Relaxed structures: ZnCdTe2

The amount of Bi in ZnCdTe2 was varied, by putting it in place of one Cd atom in cells of 32 and 16 atoms. In each cell the atoms and the lattice relaxed.

ZnCdTe2 (P-4m2), relaxed in LDA (SIESTA):
{"group": "P-4m2", "cell": {"a": 4.42, "c": 6.274}, "sites": [["Cd", "1c", 0.5, 0.5, 0.5], ["Te", "2g", 0, 0.5, 0.768], ["Zn", "1a", 0, 0, 0]]}

Bi substituting for Cd in ZnCdTe2 (P-4m2), 12.5% Bi, spin-polarized, relaxed in r2SCAN (VASP):
{"group": "I-42m", "cell": {"a": 12.64, "c": 13.024}, "sites": [["Bi", "2a", 0, 0, 0], ["Cd", "2b", 0, 0, 0.5], ["Cd", "4c", 0, 0.5, 0], ["Cd", "8i", 0.2482, 0.2482, 0.0003], ["Te", "8i", 0.126, 0.126, 0.3676], ["Te", "8i", 0.1316, 0.1316, 0.8501], ["Te", "16j", 0.1222, 0.3732, 0.1336], ["Zn", "16j", 0.0016, 0.254, 0.2568]]}

Bi substituting for Cd in ZnCdTe2 (P-4m2), 12.5% Bi, spin-polarized, relaxed in PBEsol (VASP):
{"group": "I-42m", "cell": {"a": 12.547, "c": 12.882}, "sites": [["Bi", "2a", 0, 0, 0], ["Cd", "2b", 0, 0, 0.5], ["Cd", "4c", 0, 0.5, 0], ["Cd", "8i", 0.2485, 0.2485, 0.0008], ["Te", "8i", 0.126, 0.126, 0.3679], ["Te", "8i", 0.1316, 0.1316, 0.851], ["Te", "16j", 0.1222, 0.3732, 0.1334], ["Zn", "16j", 0.0018, 0.254, 0.2569]]}

Bi substituting for Cd in ZnCdTe2 (P-4m2), 12.5% Bi, spin-polarized, relaxed in LDA (SIESTA):
{"group": "I-42m", "cell": {"a": 12.522, "c": 12.829}, "sites": [["Bi", "2a", 0, 0, 0], ["Cd", "2b", 0, 0, 0.5], ["Cd", "4c", 0, 0.5, 0], ["Cd", "8i", 0.2483, 0.2483, 0.0002], ["Te", "8i", 0.1259, 0.1259, 0.3693], ["Te", "8i", 0.1321, 0.1321, 0.8506], ["Te", "16j", 0.1216, 0.3725, 0.1319], ["Zn", "16j", 0.0016, 0.2547, 0.2581]]}

Bi substituting for Cd in ZnCdTe2 (P-4m2), 25% Bi, spin-polarized, relaxed in r2SCAN (VASP):
{"group": "I-4m2", "cell": {"a": 8.928, "c": 13.311}, "sites": [["Bi", "2d", 0, 0.5, 0.75], ["Cd", "2c", 0, 0.5, 0.25], ["Cd", "4e", 0, 0, 0.2538], ["Te", "8i", 0, 0.2401, 0.6028], ["Te", "8i", 0, 0.2471, 0.1178], ["Zn", "8g", 0.2442, 0.2442, 0]]}

Bi substituting for Cd in ZnCdTe2 (P-4m2), 25% Bi, spin-polarized, relaxed in PBEsol (VASP):
{"group": "I-4m2", "cell": {"a": 8.887, "c": 13.112}, "sites": [["Bi", "2d", 0, 0.5, 0.75], ["Cd", "2c", 0, 0.5, 0.25], ["Cd", "4e", 0, 0, 0.2518], ["Te", "8i", 0, 0.2382, 0.6034], ["Te", "8i", 0, 0.2482, 0.1178], ["Zn", "8g", 0.2435, 0.2435, 0]]}

Bi substituting for Cd in ZnCdTe2 (P-4m2), 25% Bi, spin-polarized, relaxed in LDA (SIESTA):
{"group": "I-4m2", "cell": {"a": 8.875, "c": 13.068}, "sites": [["Bi", "2d", 0, 0.5, 0.75], ["Cd", "2c", 0, 0.5, 0.25], ["Cd", "4e", 0, 0, 0.2542], ["Te", "8i", 0, 0.2385, 0.6027], ["Te", "8i", 0, 0.2471, 0.1201], ["Zn", "8g", 0.242, 0.242, 0]]}
